Relaxed structures: MgCdS2

In MgCdS2, a fraction x of the S atoms was replaced by Se. Every composition used one cell of 8 atoms with 4 of these sites, and the atoms and the lattice relaxed.

MgCdS2 (P1), relaxed in r2SCAN (our DFT code):
8
Lattice="3.9063 0.0102 0.0041 0.0806 6.3274 -0.0066 1.8298 0.0543 7.5587" pbc="T T T"
Mg 0.084 6.321 0
Cd 1.758 3.152 1.865
S 3.73 4.815 1.895
S 1.182 1.934 4.058
Cd 4.5 5.813 4.11
Mg 3.134 2.653 5.391
S 2.543 5.018 5.592
S 3.756 1.564 7.526

MgCdS2 (P1), relaxed in PBEsol (our DFT code):
8
Lattice="3.8904 -0.0156 -0.0045 0.0385 6.2864 -0.0015 1.8055 0.0481 7.5015" pbc="T T T"
Mg 0.04 6.284 0.003
Cd 1.729 3.119 1.862
S 3.7 4.737 1.88
S 1.144 1.912 4.025
Cd 4.418 5.751 4.074
Mg 3.094 2.624 5.348
S 2.471 4.984 5.535
S 3.734 1.548 7.476

MgCdS2 (P1), relaxed in WC (SIESTA):
8
Lattice="3.9031 -0.0208 -0.0187 0.0303 6.3365 -0.0048 1.7839 0.0425 7.5501" pbc="T T T"
Mg 0.048 6.332 0.001
Cd 1.695 3.135 1.874
S 3.676 4.769 1.875
S 1.119 1.921 4.047
Cd 4.419 5.782 4.076
Mg 3.081 2.64 5.38
S 2.468 5.023 5.563
S 3.738 1.562 7.52

Mg2Cd2SeS3 (P1), relaxed in PBEsol (our DFT code):
8
Lattice="3.9404 0.013 -0.018 0.0855 6.3615 -0.0299 1.8033 0.0284 7.559" pbc="T T T"
Mg 0.027 0.021 0.013
Cd 1.834 3.213 1.807
S 3.807 4.818 1.822
Se 1.149 1.905 4.009
Cd 4.433 5.761 4.085
Mg 3.123 2.681 5.453
S 2.486 5.038 5.561
S 3.773 1.544 7.533

Mg2Cd2SeS3 (P1), relaxed in SCAN+rVV10 (VASP):
8
Lattice="3.9339 0.0415 -0.0119 0.1313 6.3607 -0.0394 1.8124 0.0302 7.5877" pbc="T T T"
Mg 0.029 0.022 0.02
Cd 1.873 3.218 1.8
S 3.829 4.872 1.822
Se 1.2 1.904 4.018
Cd 4.445 5.793 4.113
Mg 3.165 2.693 5.462
S 2.515 5.029 5.606
S 3.77 1.548 7.538

MgCdSeS (P1), relaxed in PBEsol (our DFT code):
8
Lattice="3.9857 0.0402 0.0007 0.1299 6.4162 -0.0511 1.8608 0.0158 7.6832" pbc="T T T"
Cd 1.809 3.155 1.847
Se 3.81 4.903 1.868
Se 1.244 1.904 4.114
Cd 4.6 5.836 4.2
Mg 3.231 2.725 5.533
S 2.617 5.088 5.636
Mg 1.893 0.077 7.624
S 3.844 1.562 7.621

MgCdSeS (P1), relaxed in SCAN+rVV10 (VASP):
8
Lattice="3.9753 0.0692 0.0113 0.1762 6.4185 -0.0703 1.8767 0.006 7.705" pbc="T T T"
Cd 1.83 3.162 1.846
Se 3.811 4.956 1.864
Se 1.285 1.905 4.121
Cd 4.66 5.863 4.2
Mg 3.258 2.726 5.547
S 2.68 5.079 5.659
S 3.844 1.554 7.624
Mg 1.906 0.059 7.653

MgCdSeS (P1), relaxed in WC (SIESTA):
8
Lattice="4.0016 0.0506 -0.0088 0.1467 6.4692 -0.0698 1.8502 -0.0008 7.7396" pbc="T T T"
Cd 1.775 3.181 1.845
Se 3.783 4.965 1.861
Se 1.243 1.903 4.128
Cd 4.64 5.869 4.206
Mg 3.24 2.734 5.561
S 2.65 5.123 5.663
Mg 1.913 0.059 7.693
S 3.867 1.572 7.666

Mg2Cd2Se3S (P1), relaxed in PBEsol (our DFT code):
8
Lattice="4.0347 0.0082 0.0273 0.0792 6.4655 -0.0417 1.9345 0.0121 7.8302" pbc="T T T"
Cd 1.827 3.192 1.949
Se 3.869 4.907 1.984
Se 1.2 1.939 4.19
Cd 4.637 5.871 4.325
Mg 3.196 2.744 5.594
S 2.612 5.12 5.716
Mg 2.109 6.43 7.743
Se 4.011 1.58 7.765

Mg2Cd2Se3S (P1), relaxed in SCAN+rVV10 (VASP):
8
Lattice="4.022 0.039 0.0203 0.1282 6.4935 -0.0523 1.915 0.0143 7.8155" pbc="T T T"
Cd 1.806 3.22 1.915
Se 3.836 4.985 1.963
Se 1.232 1.956 4.179
Cd 4.69 5.944 4.297
Mg 3.223 2.769 5.576
S 2.678 5.135 5.724
Se 3.965 1.577 7.74
Mg 2.13 6.447 7.724

MgCdSe2 (P1), relaxed in r2SCAN (our DFT code):
8
Lattice="4.097 0.0004 0.0037 0.0679 6.6134 -0.0165 1.9179 0.0405 7.9147" pbc="T T T"
Mg 0.025 0.008 0.014
Cd 1.817 3.303 1.958
Se 3.899 5.017 1.981
Se 1.228 1.995 4.228
Cd 4.695 6.042 4.306
Mg 3.278 2.742 5.63
Se 2.642 5.23 5.837
Se 3.959 1.635 7.885

MgCdSe2 (P1), relaxed in PBEsol (our DFT code):
8
Lattice="4.0815 -0.0272 0.0033 0.0231 6.5673 -0.0066 1.9096 0.0391 7.8687" pbc="T T T"
Mg 0.028 0.012 0.013
Cd 1.791 3.266 1.959
Se 3.87 4.934 1.983
Se 1.202 1.975 4.205
Cd 4.616 5.975 4.288
Mg 3.248 2.713 5.602
Se 2.569 5.194 5.794
Se 3.959 1.624 7.847

MgCdSe2 (P1), relaxed in SCAN+rVV10 (VASP):
8
Lattice="4.0633 -0.0002 0.0035 0.0664 6.5822 -0.0117 1.9016 0.0457 7.8822" pbc="T T T"
Mg 0.045 0.004 0.023
Cd 1.783 3.269 1.942
Se 3.85 4.996 1.979
Se 1.228 1.99 4.214
Cd 4.636 6.027 4.289
Mg 3.262 2.743 5.609
Se 2.604 5.206 5.828
Se 3.951 1.632 7.842

MgCdSe2 (P1), relaxed in WC (SIESTA):
8
Lattice="4.0989 -0.0239 -0.0067 0.0287 6.6243 -0.0156 1.8984 0.0305 7.9344" pbc="T T T"
Mg 0.067 0.017 0.027
Cd 1.753 3.295 1.965
Se 3.844 4.991 1.984
Se 1.188 1.98 4.223
Cd 4.641 6.01 4.306
Mg 3.245 2.723 5.636
Se 2.586 5.231 5.844
Se 3.993 1.646 7.901
